Relaxed structures: WIr2Co

The crystal structure of WIr2Co was changed from Cmcm to I4/mmm, P4/mmm or Amm2. The composition was held, and the atoms and the lattice relaxed within each structure's symmetry.

WIr2Co (Cmcm), relaxed in SG4 (VASP):
{"group": "Cmcm", "cell": {"a": 5.388, "b": 9.295, "c": 4.272}, "sites": [["Co", "4c", 0, 0.3343, 0.25], ["Ir", "8g", 0.244, 0.4136, 0.75], ["W", "4c", 0, 0.1696, 0.75]]}

WIr2Co (I4/mmm), spin-polarized, relaxed in PBEsol (VASP):
{"group": "I4/mmm", "cell": {"a": 3.812, "c": 7.464}, "sites": [["Co", "2b", 0, 0, 0.5], ["Ir", "4d", 0, 0.5, 0.25], ["W", "2a", 0, 0, 0]]}

WIr2Co (P4/mmm), relaxed in PBEsol (VASP):
{"group": "P4/mmm", "cell": {"a": 3.795, "c": 3.733}, "sites": [["Co", "1c", 0.5, 0.5, 0], ["Ir", "2e", 0, 0.5, 0.5], ["W", "1a", 0, 0, 0]]}

WIr2Co (P4/mmm), relaxed in SG4 (VASP):
{"group": "P4/mmm", "cell": {"a": 3.794, "c": 3.733}, "sites": [["Co", "1c", 0.5, 0.5, 0], ["Ir", "2e", 0, 0.5, 0.5], ["W", "1a", 0, 0, 0]]}
